Relaxed structures: Cd3ZnSe2Te2

Films of Cd3ZnSe2Te2 with (11-20) faces were cut to different thicknesses. Each has the bulk's composition, and bare surfaces. Indices refer to the conventional cell of the ordered crystal (P3m1). The in-plane lattice was held at the bulk's, and all atoms relaxed.

The (11-20) surface of Cd3ZnSe2Te2 (P3m1), 4.4 Å film, relaxed in PBE:
16
Lattice="14.6388 0 0 0 7.7022 0 0 0 15.2234" pbc="T T F"
Te 11.968 1.245 6.081
Te 1.137 6.349 6.115
Se 4.878 1.187 6.403
Se 8.179 6.599 6.683
Cd 14.528 0.919 7.189
Cd 3.692 6.693 7.204
Zn 7.11 0.989 7.293
Cd 10.696 6.827 7.388
Cd 10.696 2.975 7.836
Zn 7.11 4.84 7.931
Cd 3.692 2.842 8.02
Cd 14.528 4.77 8.034
Se 8.179 2.748 8.54
Se 4.878 5.039 8.821
Te 1.137 2.498 9.109
Te 11.968 5.096 9.143

The (11-20) surface of Cd3ZnSe2Te2 (P3m1), 6.7 Å film, relaxed in PBE:
24
Lattice="14.6388 0 0 0 7.7022 0 0 0 17.4469" pbc="T T F"
Te 11.794 1.487 6.164
Te 1.104 6.182 6.166
Se 4.901 1.381 6.438
Se 8.029 6.402 6.612
Cd 14.422 0.84 6.82
Cd 3.703 6.822 6.931
Cd 10.582 6.825 6.935
Zn 7.137 0.888 7.18
Cd 10.898 2.432 8.723
Te 1.126 2.47 8.723
Cd 4.06 2.487 8.723
Se 8.133 2.566 8.723
Se 4.81 5.137 8.723
Te 11.96 5.132 8.723
Cd 0.276 5.225 8.723
Zn 7.323 5.323 8.723
Zn 7.137 0.888 10.267
Cd 3.703 6.822 10.516
Cd 10.582 6.825 10.512
Cd 14.422 0.84 10.627
Se 8.029 6.402 10.835
Se 4.901 1.381 11.009
Te 11.794 1.487 11.283
Te 1.104 6.182 11.281

The (11-20) surface of Cd3ZnSe2Te2 (P3m1), 8.9 Å film, relaxed in PBE:
32
Lattice="14.6388 0 0 0 7.7022 0 0 0 19.6703" pbc="T T F"
Te 11.783 1.42 6.027
Te 1.13 6.246 6.07
Se 4.889 1.33 6.453
Cd 14.387 0.836 6.846
Se 8.009 6.446 6.756
Cd 3.68 6.8 7.067
Cd 10.554 6.87 7.068
Zn 7.074 0.901 7.351
Cd 10.839 2.497 8.478
Cd 0.153 5.181 8.496
Cd 3.969 2.534 8.614
Te 1.082 2.492 8.712
Se 8.114 2.606 8.795
Se 4.825 5.111 8.795
Te 11.905 5.133 8.786
Zn 7.346 5.217 8.776
Se 4.825 1.26 10.875
Te 11.905 1.282 10.884
Zn 7.346 1.365 10.895
Se 8.114 6.457 10.875
Te 1.082 6.343 10.958
Cd 3.969 6.385 11.056
Cd 0.153 1.33 11.174
Cd 10.839 6.348 11.192
Zn 7.074 4.752 12.319
Cd 3.68 2.949 12.604
Cd 10.554 3.019 12.602
Cd 14.387 4.687 12.824
Se 8.009 2.595 12.915
Se 4.889 5.181 13.217
Te 1.13 2.395 13.6
Te 11.783 5.271 13.644

The (11-20) surface of Cd3ZnSe2Te2 (P3m1), 11.1 Å film, relaxed in PBE:
40
Lattice="14.6388 0 0 0 7.7022 0 0 0 21.8938" pbc="T T F"
Te 11.741 1.458 6.035
Te 1.13 6.238 6.051
Se 4.888 1.358 6.514
Cd 14.36 0.826 6.764
Se 7.965 6.444 6.83
Cd 3.671 6.819 7.045
Cd 10.514 6.882 6.988
Zn 7.057 0.907 7.432
Cd 10.809 2.486 8.53
Cd 0.165 5.188 8.499
Te 1.082 2.498 8.599
Te 11.913 5.116 8.628
Cd 3.968 2.519 8.708
Se 4.81 5.1 8.765
Se 8.099 2.611 8.889
Zn 7.32 5.211 8.867
Cd 0.034 1.299 10.947
Se 4.865 1.265 10.947
Zn 7.386 1.314 10.947
Te 11.813 1.306 10.947
Cd 10.813 6.34 10.947
Te 1.089 6.358 10.947
Cd 3.957 6.407 10.947
Se 8.091 6.434 10.947
Se 8.099 2.611 13.005
Zn 7.32 5.211 13.026
Se 4.81 5.1 13.129
Cd 3.968 2.519 13.186
Te 1.082 2.498 13.295
Te 11.913 5.116 13.266
Cd 10.809 2.486 13.364
Cd 0.165 5.188 13.395
Zn 7.057 0.907 14.462
Cd 3.671 6.819 14.848
Cd 10.514 6.882 14.906
Cd 14.36 0.826 15.13
Se 7.965 6.444 15.063
Se 4.888 1.358 15.38
Te 1.13 6.238 15.843
Te 11.741 1.458 15.859
